Al4As3P (Cm)

This crystal was built from InAs (P63mc) by replacing In by Al, then replacing 25% of the As by P in an ordered pattern.

How was it computed?
Structure relaxed by PBEsol in the program VASP. Also run on that structure: the hybrid PBE0@PBE (GPAW). Relaxed separately: the machine-learned potential PET-OMat-S.

Computing times, on virtual CPUs of a shared server
Method | k-points | One run
PBEsol (VASP) | 6×6×6 | not given
r2SCAN (GPAW) | 6×6×6 | 4.6 min on 2 CPUs
PBE0@PBE (GPAW) | 3×3×3 | 62 s on 2 CPUs
PET-OMat-S | n/a | under 1 s on 1 CPU
One run is the wall time to compute the 8-atom cell from scratch, at fixed geometry with those k-points, plus any analysis of its bands, orbitals and charges, which differs between methods.

The PBE0@PBE k-mesh misses a band edge, which was reached by a step of 0.34 eV along the PBEsol bands. The formation energy's elemental references include orthorhombic P.

Where are the atoms?
The crystal is monoclinic (Cm). Its primitive cell in JSON:
{"lattice_angstrom": [[-3.9738, 0.0, 0.0], [0.0, 6.8735, 0.0005], [1.9869, -3.4372, -6.5238]], "species": ["P", "As", "As", "As", "Al", "Al", "Al", "Al"], "fractional": [[0.0621, 0.7284, 0.1243], [0.5622, 0.2298, 0.1244], [0.8111, 0.1435, 0.6222], [0.3145, 0.6481, 0.629], [0.2456, 0.9112, 0.4913], [0.75, 0.4175, 0.5], [0.0001, 0.3397, 0.0002], [0.5034, 0.8307, 0.0067]]}

What does the calculation predict?
Band gap (eV): PBEsol gives 1.61, PBE0@PBE gives 3.02
Formation energy (eV/atom): PBEsol gives −0.460, PET-OMat-S gives −0.510
Volume per atom (Å³): PBEsol gives 22.27, PET-OMat-S gives 22.83
Bulk modulus (GPa): PET-OMat-S gives 69

In PBEsol the gap is indirect; the valence edge is mainly As p.

What is known of its stability?
At 0 K, PET-OMat-S finds no imaginary vibration in a supercell of 32 atoms. Its PBEsol energy of mixing from AlAs and AlP in the P63mc structure is +5 meV/atom.